Relaxed structures: BaHfAs2O8

The amount of Bi in BaHfAs2O8 was varied, by putting it in place of one As atom in cells of 36 and 24 atoms. In each cell the atoms and the lattice relaxed.

BaHfAs2O8 (P-3), relaxed in HSE06 (VASP):
{"group": "P-3", "cell": {"a": 5.371, "c": 7.66}, "sites": [["As", "2d", "1/3", "2/3", 0.2579], ["Ba", "1a", 0, 0, 0], ["Hf", "1b", 0, 0, 0.5], ["O", "2d", "1/3", "2/3", 0.0415], ["O", "6g", 0.0992, 0.3338, 0.3328]]}

BaHfAs2O8 (P-3), relaxed in TM (VASP):
{"group": "P-3", "cell": {"a": 5.19, "c": 7.662}, "sites": [["As", "2d", "1/3", "2/3", 0.2579], ["Ba", "1a", 0, 0, 0], ["Hf", "1b", 0, 0, 0.5], ["O", "2d", "1/3", "2/3", 0.0386], ["O", "6g", 0.0501, 0.3323, 0.3324]]}

Bi substituting for As in BaHfAs2O8 (P-3), 16.7% Bi, relaxed in HSE06 (VASP):
{"group": "R3", "cell": {"a": 9.513, "c": 22.765}, "sites": [["As", "3a", 0, 0, 0.5753], ["As", "3a", 0, 0, 0.9128], ["As", "9b", 0.0006, 0.3353, 0.7519], ["Ba", "9b", 0.033, 0.6977, 0.6659], ["Bi", "3a", 0, 0, 0.2577], ["Hf", "9b", 0.0021, 0.6624, 0.1655], ["O", "3a", 0, 0, 0.3425], ["O", "3a", 0, 0, 0.6484], ["O", "3a", 0, 0, 0.9858], ["O", "9b", 0.0197, 0.3445, 0.6793], ["O", "9b", 0.0229, 0.8455, 0.8883], ["O", "9b", 0.0479, 0.8325, 0.2277], ["O", "9b", 0.0599, 0.871, 0.5503], ["O", "9b", 0.1777, 0.3629, 0.7809], ["O", "9b", 0.1813, 0.3629, 0.1104], ["O", "9b", 0.1819, 0.8168, 0.4389]]}

Bi substituting for As in BaHfAs2O8 (P-3), 16.7% Bi, relaxed in PBEsol (VASP):
{"group": "R3", "cell": {"a": 9.409, "c": 22.522}, "sites": [["As", "3a", 0, 0, 0.5759], ["As", "3a", 0, 0, 0.9155], ["As", "9b", 0.0025, 0.3334, 0.0837], ["Ba", "9b", 0.0041, 0.6406, 0.3329], ["Bi", "3a", 0, 0, 0.2578], ["Hf", "9b", 0.0009, 0.6622, 0.1657], ["O", "3a", 0, 0, 0.3443], ["O", "3a", 0, 0, 0.6507], ["O", "3a", 0, 0, 0.99], ["O", "9b", 0.016, 0.3394, 0.6762], ["O", "9b", 0.0383, 0.8513, 0.8902], ["O", "9b", 0.0654, 0.8388, 0.2284], ["O", "9b", 0.0714, 0.8757, 0.5507], ["O", "9b", 0.1849, 0.8085, 0.1082], ["O", "9b", 0.1856, 0.3772, 0.7802], ["O", "9b", 0.1879, 0.8092, 0.439]]}

Bi substituting for As in BaHfAs2O8 (P-3), 16.7% Bi, relaxed in r2SCAN (VASP):
{"group": "R3", "cell": {"a": 9.329, "c": 22.878}, "sites": [["As", "3a", 0, 0, 0.2413], ["As", "3a", 0, 0, 0.5805], ["As", "9b", 0.0013, 0.3366, 0.4188], ["Ba", "9b", 0.0034, 0.6452, 0.0002], ["Bi", "3a", 0, 0, 0.9216], ["Hf", "9b", 0.0013, 0.6611, 0.8324], ["O", "3a", 0, 0, 0.0069], ["O", "3a", 0, 0, 0.3144], ["O", "3a", 0, 0, 0.6534], ["O", "9b", 0.0151, 0.3396, 0.3462], ["O", "9b", 0.0453, 0.856, 0.5557], ["O", "9b", 0.0721, 0.8425, 0.8936], ["O", "9b", 0.0764, 0.8801, 0.2164], ["O", "9b", 0.1888, 0.3841, 0.4477], ["O", "9b", 0.1889, 0.8065, 0.7758], ["O", "9b", 0.1915, 0.3846, 0.1072]]}

Bi substituting for As in BaHfAs2O8 (P-3), 25% Bi, relaxed in HSE06 (VASP):
24
Lattice="5.437 0 0 -2.7185 4.7086 0 0 0 15.3866" pbc="T T T"
O 0 3.139 0.052
Bi 0 3.139 2
O -0.705 1.403 2.621
O 1.856 3.396 2.621
O -1.151 4.618 2.621
Hf 0 0 3.919
O 3.884 0.465 5.205
O 1.179 1.113 5.205
O 3.093 3.131 5.205
As 2.719 1.57 5.76
O 2.719 1.57 7.419
Ba 0 0 7.691
O 0 3.139 8.007
As 0 3.139 9.66
O -0.272 1.575 10.246
O 1.49 3.686 10.246
O -1.218 4.156 10.246
Hf 0 0 11.508
O 3.953 0.566 12.807
O 1.232 1.002 12.807
O 2.97 3.141 12.807
As 2.719 1.57 13.381
O 2.719 1.57 15.039
Ba 0 0 15.26

Bi substituting for As in BaHfAs2O8 (P-3), 25% Bi, relaxed in PBEsol (VASP):
24
Lattice="5.3965 0 0 -2.6982 4.6735 0 0 0 15.1448" pbc="T T T"
Bi 0 3.116 1.94
O -0.764 1.36 2.534
O 1.903 3.332 2.534
O -1.139 4.655 2.534
Hf 0 0 3.852
O 3.828 0.391 5.134
O 1.123 1.163 5.134
O 3.144 3.12 5.134
As 2.698 1.558 5.699
O 2.698 1.558 7.376
Ba 0 0 7.586
O 0 3.116 7.802
As 0 3.116 9.475
O -0.37 1.549 10.063
O 1.541 3.578 10.063
O -1.171 4.219 10.063
Hf 0 0 11.339
O 3.881 0.466 12.635
O 1.161 1.079 12.635
O 3.052 3.128 12.635
As 2.698 1.558 13.219
O 2.698 1.558 14.895
Ba 0 0 15.053
O 0 3.116 15.119

Bi substituting for As in BaHfAs2O8 (P-3), 25% Bi, relaxed in r2SCAN (VASP):
24
Lattice="5.362 0 0 -2.681 4.6436 0 0 0 15.3824" pbc="T T T"
O 0 3.096 0.042
Bi 0 3.096 2.008
O 1.572 0 2.611
O -0.786 1.361 2.611
O 1.895 3.282 2.611
Hf 0 0 3.917
O 3.777 0.366 5.196
O 1.109 1.189 5.196
O 3.157 3.089 5.196
As 2.681 1.548 5.752
O 2.681 1.548 7.419
Ba 0 0 7.699
O 0 3.096 8.003
As 0 3.096 9.665
O -0.411 1.553 10.247
O 1.542 3.511 10.247
O -1.131 4.223 10.247
Hf 0 0 11.51
O 3.826 0.433 12.804
O 1.142 1.114 12.804
O 3.074 3.097 12.804
As 2.681 1.548 13.378
O 2.681 1.548 15.044
Ba 0 0 15.271

Bi substituting for As in BaHfAs2O8 (P-3), 25% Bi, relaxed in TM (VASP):
24
Lattice="5.2738 0 0 -2.6369 4.5672 0 0 0 15.3202" pbc="T T T"
O 0 3.045 0.02
Bi 0 3.045 2.001
O 1.575 0.093 2.582
O 4.406 1.317 2.582
O 1.93 3.157 2.582
Hf 0 0 3.895
O 3.66 0.254 5.177
O 1.027 1.27 5.177
O 3.224 3.043 5.177
As 2.637 1.522 5.733
O 2.637 1.522 7.415
Ba 0 0 7.672
O 0 3.045 7.94
As 0 3.045 9.617
O -0.542 1.521 10.197
O 1.591 3.337 10.197
O -1.048 4.276 10.197
Hf 0 0 11.468
O 3.697 0.302 12.762
O 1.049 1.215 12.762
O 3.164 3.051 12.762
As 2.637 1.522 13.339
O 2.637 1.522 15.02
Ba 0 0 15.225
